Computed properties of CePtPO (P4/nmm)

This crystal was built from LaPtAsO (P4/nmm) by replacing As by P, then replacing La by Ce.

Structure relaxed by PBEsol in the program VASP. Relaxed separately: the machine-learned potential SevenNet-0 and r2SCAN (VASP).

Computing times, on virtual CPUs of a shared Intel Xeon server
Method | k-points | One run
PBEsol (VASP) | 8×8×4 | 2.3 min on 2 CPUs
r2SCAN (VASP) | 8×8×4 | 2 min on 6 CPUs
mBEEF (VASP) | 8×8×4 | 8.4 min on 1 CPU
SevenNet-0 | n/a | under 1 s on 1 CPU
One run is the wall time to compute the 8-atom cell from scratch, at fixed geometry with those k-points, plus any analysis of its bands, orbitals and charges, which differs between methods.

A machine-learned potential finds that this structure, once disturbed, distorts and gains at least 27 meV per atom. The formation energy's elemental references include orthorhombic P. Optical values are for the mean permittivity over polarisations, from direct transitions, broadened by 0.1 eV or more, and lack excitons, local fields and phonons. They have a k-mesh of their own (14×14×8), which can leave them a few per cent off. Free electrons have Gaussian fillings of 0.2 eV here, and an assumed damping of 0.1 eV. In tests on known metals, the reflectance of orange or red light was typically 5 points off, but up to 30 in coloured ones such as copper and gold. In tests on known crystals, the index and extinction at 193 nm were typically 0.1 off, and at times 0.6. PBEsol: Without U the 4f levels lie too near the Fermi level. r2SCAN: Without U the 4f levels lie too near the Fermi level.

The crystal is tetragonal (P4/nmm). Its primitive cell in JSON:
{"lattice_angstrom": [[3.9388, 0.0, 0.0], [0.0, 3.9388, 0.0], [0.0, 0.0, 8.0996]], "species": ["O", "O", "P", "P", "Ce", "Ce", "Pt", "Pt"], "fractional": [[0.0, 0.0, 0.5], [0.5, 0.5, 0.5], [0.5, 0.0, 0.8232], [0.0, 0.5, 0.1768], [0.5, 0.0, 0.3479], [0.0, 0.5, 0.6521], [0.0, 0.0, 0.0], [0.5, 0.5, 0.0]]}

Property | PBEsol | SevenNet-0 | r2SCAN
Formation energy (eV/atom) | −1.953 | −1.901 | −2.070
Volume per atom (Å³) | 15.71 | 16.75 | 16.35
Reflectance at 589 nm (%) | 30.8 | n/a | 32.8
Refractive index at 589 nm | 1.48 | n/a | 1.20
Extinction coefficient at 193 nm | 1.57 | n/a | 1.53

It has no band gap in PBEsol, and the states at the Fermi level are mainly Ce f and Pt d. mBEEF in the program VASP disagrees on the reflectance at 589 nm, giving 41.9%.

At 0 K, SevenNet-0 finds it unstable, with imaginary vibration in a supercell of 32 atoms (down to 28i cm⁻¹).